Relaxed structures: WP

Films of WP with (10-10) faces were cut to different thicknesses. Each has the bulk's composition, and bare surfaces. The in-plane lattice was held at the bulk's, and all atoms relaxed.

The (10-10) surface of WP (P63mc), 5.2 Å film, relaxed in PBEsol (VASP):
8
Lattice="2.9996 0 0 0 8.1438 0 0 0 16.4585" pbc="T T F"
P 1.5 7.793 6.073
P 0 3.716 7.072
W 1.5 5.599 7.18
W 0 1.216 7.266
W 0 5.288 9.192
W 1.5 1.527 9.279
P 0 7.788 9.386
P 1.5 3.721 10.386

The (10-10) surface of WP (P63mc), 7.8 Å film, relaxed in PBEsol (VASP):
12
Lattice="2.9996 0 0 0 8.1438 0 0 0 19.0524" pbc="T T F"
P 1.5 0.176 6.98
P 0 4.248 6.979
W 0 1.919 7.605
W 1.5 5.991 7.604
W 1.5 0.324 9.526
P 1.5 2.611 9.526
W 0 4.396 9.526
P 0 6.683 9.526
W 0 1.919 11.448
W 1.5 5.991 11.448
P 1.5 0.176 12.073
P 0 4.248 12.073

The (10-10) surface of WP (P63mc), 10.4 Å film, relaxed in PBEsol (VASP):
16
Lattice="2.9996 0 0 0 8.1438 0 0 0 21.6462" pbc="T T F"
P 0 4.443 6.864
P 1.5 0.596 7.207
W 1.5 6.263 7.533
W 0 2.276 8.125
W 0 4.628 9.326
P 0 6.928 9.254
W 1.5 0.519 9.773
P 1.5 2.85 10.084
P 1.5 6.922 11.562
W 1.5 4.591 11.873
W 0 0.556 12.32
P 0 2.857 12.393
W 0 6.348 13.521
W 1.5 2.191 14.114
P 1.5 4.667 14.44
P 0 0.372 14.782
